Relaxed structures: SrCaTi2O6

In SrCaTi2O6, every Sr atom was replaced by Ba or Pb. Each began in the structure of SrCaTi2O6, and the atoms and the lattice relaxed within its symmetry.

BaCaTi2O6 (I-42m), unstable to distortion according to a learned potential, relaxed in PBEsol:
{"group": "I-42m", "cell": {"a": 5.49, "c": 7.871}, "sites": [["Ba", "2b", 0, 0, 0.5], ["Ca", "2a", 0, 0, 0], ["O", "4c", 0, 0.5, 0], ["O", "8i", 0.2149, 0.2149, 0.7658], ["Ti", "4d", 0, 0.5, 0.25]]}
